Relaxed structures: KLiH2O2

In KLiH2O2 at 6 GPa, every Li atom was replaced by Cu or Ag. Each began in the structure of KLiH2O2, and the atoms and the lattice relaxed at 6 GPa within its symmetry.

KLiH2O2 (Amm2), at 6 GPa, relaxed in PBE (VASP):
{"group": "Amm2", "cell": {"a": 3.528, "b": 3.691, "c": 9.83}, "sites": [["H", "2a", 0, 0, 0.9794], ["H", "2b", 0.5, 0, 0.0419], ["K", "2a", 0, 0, 0.6326], ["Li", "2b", 0.5, 0, 0.3242], ["O", "2a", 0, 0, 0.8811], ["O", "2b", 0.5, 0, 0.1409]]}

KCuH2O2 (Amm2), at 6 GPa, relaxed in PBE (VASP):
{"group": "Amm2", "cell": {"a": 3.46, "b": 3.676, "c": 10.066}, "sites": [["Cu", "2b", 0.5, 0, 0.3363], ["H", "2a", 0, 0, 0.9751], ["H", "2b", 0.5, 0, 0.0392], ["K", "2a", 0, 0, 0.6343], ["O", "2a", 0, 0, 0.8786], ["O", "2b", 0.5, 0, 0.1365]]}

KAgH2O2 (Amm2), at 6 GPa, relaxed in PBE (VASP):
{"group": "Amm2", "cell": {"a": 3.457, "b": 3.522, "c": 11.624}, "sites": [["Ag", "2b", 0.5, 0, 0.3765], ["H", "2a", 0, 0, 0.9685], ["H", "2b", 0.5, 0, 0.0122], ["K", "2a", 0, 0, 0.6631], ["O", "2a", 0, 0, 0.8838], ["O", "2b", 0.5, 0, 0.0959]]}
